Crystal record: Pb2Bi (P6/mmm)

This crystal was modelled from In2Bi (P6/mmm) by replacing In by Pb.

PBE: plane-wave DFT (GPAW), gave the structure
RPBE+SOC: plane-wave DFT (our DFT code), relaxed for itself
SevenNet-0: machine-learned potential, relaxed for itself
r2SCAN: meta-GGA DFT (our DFT code), relaxed for itself

Computing times, on virtual CPUs of a shared Intel Xeon (Granite Rapids) server
Method | k-points | One run
PBE (GPAW) | 8×8×11 | not given
RPBE+SOC (our DFT code) | 8×8×11 | 2 min on 1 CPU
r2SCAN (our DFT code) | 8×8×11 | 70 s on 1 CPU
SevenNet-0 | n/a | under 1 s on 1 CPU
One run is the wall time to compute the 3-atom cell from scratch, at fixed geometry with those k-points, plus any analysis of its bands, orbitals and charges, which differs between methods.

A machine-learned potential finds that this structure, once disturbed, distorts and gains at least 88 meV per atom. The density of states is a broadened average over interpolated bands, and can be 20% or more from the value at the Fermi level itself. The Fermi velocity is from interpolated bands, which at times puts it 10 to 20% too low.

data_Pb2Bi
_symmetry_space_group_name_H-M 'P6/mmm'
_symmetry_Int_Tables_number 191
_cell_length_a 5.659
_cell_length_b 5.659
_cell_length_c 3.442
_cell_angle_alpha 90
_cell_angle_beta 90
_cell_angle_gamma 120
loop_
_atom_site_label
_atom_site_fract_x
_atom_site_fract_y
_atom_site_fract_z
Pb1 0.3333 0.6667 0.5
Bi1 0 0 0

Property | Method and value
Formation energy (eV/atom) | PBE gives 0.102, RPBE+SOC gives 0.095, SevenNet-0 gives 0.041, r2SCAN gives 0.130
Volume per atom (Å³) | PBE gives 31.82, RPBE+SOC gives 34.20, SevenNet-0 gives 32.00, r2SCAN gives 31.26
Density of states at E_F (states/eV per atom) | PBE gives 0.71, RPBE+SOC gives 0.79, r2SCAN gives 0.67
Highest phonon at Γ (cm⁻¹) | SevenNet-0 gives 56, r2SCAN gives 74
Mean Fermi velocity (10⁵ m/s) | PBE gives 9.1, RPBE+SOC gives 6.8, r2SCAN gives 9.6

It has no band gap in PBE, and the states at the Fermi level are mainly Pb p and Bi p.

At 0 K, local-orbital PBEsol in the program SIESTA finds it unstable, with imaginary vibration at the zone centre (down to 30i cm⁻¹). In PBE it is unstable against its elements.